Relaxed structures: TiTaCN

In TiTaCN, one Ta atom in 7 was replaced by Nb, Sb or Bi. All runs used one cell of 28 atoms, in which the atoms and the lattice relaxed.

TiTaCN (R3m), relaxed in r2SCAN+D3(BJ)-ATM:
{"group": "R3m", "cell": {"a": 3.074, "c": 15.152}, "sites": [["C", "3a", 0, 0, 0.998], ["N", "3a", 0, 0, 0.5007], ["Ta", "3a", 0, 0, 0.747], ["Ti", "3a", 0, 0, 0.2543]]}

Nb substituting for Ta in TiTaCN (R3m), 1 in 7, relaxed in r2SCAN:
{"group": "R3", "cell": {"a": 8.152, "c": 15.186}, "sites": [["C", "3a", 0, 0, 0.9985], ["C", "9b", 0.0482, 0.2404, 0.6639], ["C", "9b", 0.1432, 0.7143, 0.9983], ["N", "3a", 0, 0, 0.5002], ["N", "9b", 0.0477, 0.2378, 0.167], ["N", "9b", 0.1401, 0.7146, 0.5015], ["Nb", "3a", 0, 0, 0.7467], ["Ta", "9b", 0.049, 0.2403, 0.414], ["Ta", "9b", 0.142, 0.7151, 0.7469], ["Ti", "3a", 0, 0, 0.2543], ["Ti", "9b", 0.0487, 0.238, 0.9203], ["Ti", "9b", 0.1444, 0.7142, 0.2548]]}

Nb substituting for Ta in TiTaCN (R3m), 1 in 7, relaxed in PBEsol:
{"group": "R3", "cell": {"a": 8.104, "c": 15.078}, "sites": [["C", "3a", 0, 0, 0.0019], ["C", "9b", 0.0476, 0.8098, 0.6688], ["C", "9b", 0.1416, 0.4269, 0.003], ["N", "3a", 0, 0, 0.4992], ["N", "9b", 0.0479, 0.8073, 0.1647], ["N", "9b", 0.1432, 0.4287, 0.499], ["Nb", "3a", 0, 0, 0.2528], ["Ta", "9b", 0.0483, 0.8089, 0.9193], ["Ta", "9b", 0.1422, 0.4269, 0.2523], ["Ti", "3a", 0, 0, 0.7464], ["Ti", "9b", 0.0477, 0.8108, 0.4126], ["Ti", "9b", 0.1439, 0.4289, 0.7469]]}

Nb substituting for Ta in TiTaCN (R3m), 1 in 7, relaxed in r2SCAN+D3(BJ)-ATM:
{"group": "R3", "cell": {"a": 8.133, "c": 15.154}, "sites": [["C", "3a", 0, 0, 0.9984], ["C", "9b", 0.0482, 0.2404, 0.6638], ["C", "9b", 0.1433, 0.7143, 0.9982], ["N", "3a", 0, 0, 0.5003], ["N", "9b", 0.0477, 0.2378, 0.1672], ["N", "9b", 0.14, 0.7146, 0.5017], ["Nb", "3a", 0, 0, 0.7468], ["Ta", "9b", 0.049, 0.2404, 0.4141], ["Ta", "9b", 0.142, 0.7151, 0.747], ["Ti", "3a", 0, 0, 0.2542], ["Ti", "9b", 0.0487, 0.2379, 0.9202], ["Ti", "9b", 0.1445, 0.7142, 0.2547]]}

Sb substituting for Ta in TiTaCN (R3m), 1 in 7, relaxed in r2SCAN:
{"group": "R3", "cell": {"a": 8.217, "c": 15.221}, "sites": [["C", "3a", 0, 0, 0.0064], ["C", "9b", 0.0466, 0.8065, 0.6688], ["C", "9b", 0.1399, 0.4252, 0.9999], ["N", "3a", 0, 0, 0.4942], ["N", "9b", 0.0494, 0.8054, 0.1661], ["N", "9b", 0.1401, 0.4276, 0.4983], ["Sb", "3a", 0, 0, 0.2541], ["Ta", "9b", 0.0451, 0.8173, 0.9198], ["Ta", "9b", 0.1508, 0.4402, 0.2527], ["Ti", "3a", 0, 0, 0.7457], ["Ti", "9b", 0.0561, 0.8108, 0.4152], ["Ti", "9b", 0.1488, 0.4263, 0.7459]]}

Sb substituting for Ta in TiTaCN (R3m), 1 in 7, relaxed in PBEsol:
{"group": "R3", "cell": {"a": 8.174, "c": 15.111}, "sites": [["C", "3a", 0, 0, 0.994], ["C", "9b", 0.0488, 0.2426, 0.6661], ["C", "9b", 0.1405, 0.7132, 0.9976], ["N", "3a", 0, 0, 0.5057], ["N", "9b", 0.0452, 0.2387, 0.1687], ["N", "9b", 0.1377, 0.7168, 0.5014], ["Sb", "3a", 0, 0, 0.7454], ["Ta", "9b", 0.044, 0.2278, 0.4146], ["Ta", "9b", 0.1486, 0.7107, 0.7476], ["Ti", "3a", 0, 0, 0.2537], ["Ti", "9b", 0.0552, 0.2408, 0.92], ["Ti", "9b", 0.1441, 0.722, 0.2511]]}

Sb substituting for Ta in TiTaCN (R3m), 1 in 7, relaxed in r2SCAN+D3(BJ)-ATM:
{"group": "R3", "cell": {"a": 8.196, "c": 15.179}, "sites": [["C", "3a", 0, 0, 0.9934], ["C", "9b", 0.0479, 0.2412, 0.6668], ["C", "9b", 0.1397, 0.7132, 0.9977], ["N", "3a", 0, 0, 0.5062], ["N", "9b", 0.0459, 0.2393, 0.1685], ["N", "9b", 0.1396, 0.716, 0.5003], ["Sb", "3a", 0, 0, 0.7462], ["Ta", "9b", 0.0438, 0.2262, 0.4141], ["Ta", "9b", 0.1507, 0.7118, 0.7469], ["Ti", "3a", 0, 0, 0.2542], ["Ti", "9b", 0.0555, 0.2403, 0.9208], ["Ti", "9b", 0.1442, 0.7228, 0.2515]]}

Bi substituting for Ta in TiTaCN (R3m), 1 in 7, relaxed in r2SCAN:
{"group": "R3", "cell": {"a": 8.274, "c": 15.286}, "sites": [["Bi", "3a", 0, 0, 0.2494], ["C", "3a", 0, 0, 0.0072], ["C", "9b", 0.0459, 0.8073, 0.6684], ["C", "9b", 0.134, 0.4161, 0.0025], ["N", "3a", 0, 0, 0.4963], ["N", "9b", 0.0527, 0.788, 0.1635], ["N", "9b", 0.1399, 0.4287, 0.499], ["Ta", "9b", 0.0438, 0.8162, 0.9207], ["Ta", "9b", 0.15, 0.4385, 0.2529], ["Ti", "3a", 0, 0, 0.746], ["Ti", "9b", 0.0545, 0.8112, 0.4144], ["Ti", "9b", 0.1497, 0.4231, 0.7457]]}

Bi substituting for Ta in TiTaCN (R3m), 1 in 7, relaxed in PBEsol:
{"group": "R3", "cell": {"a": 8.224, "c": 15.175}, "sites": [["Bi", "3a", 0, 0, 0.7501], ["C", "3a", 0, 0, 0.993], ["C", "9b", 0.0515, 0.2509, 0.6637], ["C", "9b", 0.1409, 0.7124, 0.9979], ["N", "3a", 0, 0, 0.5042], ["N", "9b", 0.0444, 0.2378, 0.1682], ["N", "9b", 0.123, 0.7196, 0.5037], ["Ta", "9b", 0.0442, 0.2287, 0.4144], ["Ta", "9b", 0.1486, 0.7102, 0.7465], ["Ti", "3a", 0, 0, 0.2534], ["Ti", "9b", 0.0595, 0.2434, 0.9201], ["Ti", "9b", 0.1456, 0.7222, 0.2519]]}

Bi substituting for Ta in TiTaCN (R3m), 1 in 7, relaxed in r2SCAN+D3(BJ)-ATM:
{"group": "R3", "cell": {"a": 8.254, "c": 15.248}, "sites": [["Bi", "3a", 0, 0, 0.7506], ["C", "3a", 0, 0, 0.9926], ["C", "9b", 0.0512, 0.2505, 0.6641], ["C", "9b", 0.1406, 0.7126, 0.9982], ["N", "3a", 0, 0, 0.504], ["N", "9b", 0.0445, 0.238, 0.1678], ["N", "9b", 0.1218, 0.7194, 0.5033], ["Ta", "9b", 0.0448, 0.2281, 0.4139], ["Ta", "9b", 0.1496, 0.7105, 0.746], ["Ti", "3a", 0, 0, 0.2539], ["Ti", "9b", 0.0598, 0.2434, 0.9208], ["Ti", "9b", 0.1449, 0.7214, 0.2522]]}
